Relaxed structures: CuGeAsS

Superlattices of CuGeAsS and CuSiAsS were built with (0001) interfaces. Each has n planes of Ge and then n of Si, and n was varied. Indices refer to the conventional cell of the ordered crystal (R3m). Each stands free: its atoms and lattice relaxed, so the two kinds of layer share one in-plane lattice. The two pure crystals are given unstrained, in the same structure.

CuGeAsS (R3m), relaxed in PBEsol (VASP):
{"group": "R3m", "cell": {"a": 3.828, "c": 18.692}, "sites": [["As", "3a", 0, 0, 0.8723], ["Cu", "3a", 0, 0, 0.0002], ["Ge", "3a", 0, 0, 0.4806], ["S", "3a", 0, 0, 0.3611]]}

Cu2SiGeAs2S2 (R3m), 1 + 1 superlattice, relaxed in PBEsol (VASP):
{"group": "R3m", "cell": {"a": 3.795, "c": 37.057}, "sites": [["As", "3a", 0, 0, 0.4343], ["As", "3a", 0, 0, 0.9367], ["Cu", "3a", 0, 0, 0.001], ["Cu", "3a", 0, 0, 0.4989], ["Ge", "3a", 0, 0, 0.2403], ["S", "3a", 0, 0, 0.1803], ["S", "3a", 0, 0, 0.6827], ["Si", "3a", 0, 0, 0.74]]}

Cu2SiGeAs2S2 (R3m), 2 + 2 superlattice, relaxed in r2SCAN (VASP):
{"group": "R3m", "cell": {"a": 3.807, "c": 74.638}, "sites": [["As", "3a", 0, 0, 0.2177], ["As", "3a", 0, 0, 0.4664], ["As", "3a", 0, 0, 0.7175], ["As", "3a", 0, 0, 0.9687], ["Cu", "3a", 0, 0, 0.0006], ["Cu", "3a", 0, 0, 0.2496], ["Cu", "3a", 0, 0, 0.4986], ["Cu", "3a", 0, 0, 0.7495], ["Ge", "3a", 0, 0, 0.6208], ["Ge", "3a", 0, 0, 0.8698], ["S", "3a", 0, 0, 0.0913], ["S", "3a", 0, 0, 0.3423], ["S", "3a", 0, 0, 0.5911], ["S", "3a", 0, 0, 0.8401], ["Si", "3a", 0, 0, 0.1196], ["Si", "3a", 0, 0, 0.3706]]}

Cu2SiGeAs2S2 (R3m), 2 + 2 superlattice, relaxed in PBEsol (VASP):
{"group": "R3m", "cell": {"a": 3.795, "c": 74.12}, "sites": [["As", "3a", 0, 0, 0.2179], ["As", "3a", 0, 0, 0.4666], ["As", "3a", 0, 0, 0.7176], ["As", "3a", 0, 0, 0.9689], ["Cu", "3a", 0, 0, 0.0011], ["Cu", "3a", 0, 0, 0.2501], ["Cu", "3a", 0, 0, 0.4989], ["Cu", "3a", 0, 0, 0.7499], ["Ge", "3a", 0, 0, 0.6207], ["Ge", "3a", 0, 0, 0.8697], ["S", "3a", 0, 0, 0.0908], ["S", "3a", 0, 0, 0.3419], ["S", "3a", 0, 0, 0.5907], ["S", "3a", 0, 0, 0.8396], ["Si", "3a", 0, 0, 0.1194], ["Si", "3a", 0, 0, 0.3705]]}

CuSiAsS (R3m), relaxed in PBEsol (VASP):
{"group": "R3m", "cell": {"a": 3.764, "c": 18.364}, "sites": [["As", "3a", 0, 0, 0.8697], ["Cu", "3a", 0, 0, 0.9997], ["S", "3a", 0, 0, 0.3649], ["Si", "3a", 0, 0, 0.48]]}
